Computed properties of Ga4Sb3Bi (Pmm2)

This crystal was built from In4Sb3Bi (Pmm2; itself made from InSb by substitution) by replacing In by Ga.

Structure relaxed by PBEsol in the program VASP. Relaxed separately: the machine-learned potential MACE-MPA-0.

Computing times, on virtual CPUs of a shared server
Method | k-points | One run
PBEsol (VASP) | 9×4×6 | 2.7 min on 2 CPUs
MACE-MPA-0 | n/a | under 1 s on 1 CPU
One run is the wall time to compute the 8-atom cell from scratch, at fixed geometry with those k-points, plus any analysis of its bands, orbitals and charges, which differs between methods.

The density of states is a broadened average over interpolated bands, and can be 20% or more from the value at the Fermi level itself. The orbitals' densities at the program's own Fermi level add up to more than the PBEsol density of states. Two such values in three are over 10% too low, and some by half.

{"space_group": "Pmm2 (No. 25)", "abc_angstrom": [4.36, 8.722, 6.164], "angles": [90, 90, 90], "sites": [["Ga", "1a", 0, 0, 0.9969], ["Ga", "2h", 0.5, 0.2441, 0.4963], ["Ga", "1b", 0, 0.5, 0.0107], ["Sb", "1c", 0.5, 0, 0.7507], ["Sb", "2g", 0, 0.2468, 0.25], ["Bi", "1d", 0.5, 0.5, 0.7492]]}

At 0 K, MACE-MPA-0 finds no imaginary vibration in a supercell of 32 atoms.

Property | Method and value
Formation energy (eV/atom) | PBEsol gives −0.073, MACE-MPA-0 gives −0.117
Volume per atom (Å³) | PBEsol gives 29.30, MACE-MPA-0 gives 30.53
Bulk modulus (GPa) | MACE-MPA-0 gives 48
Density of states at E_F (states/eV per atom) | PBEsol gives 0.02

It has no band gap in PBEsol.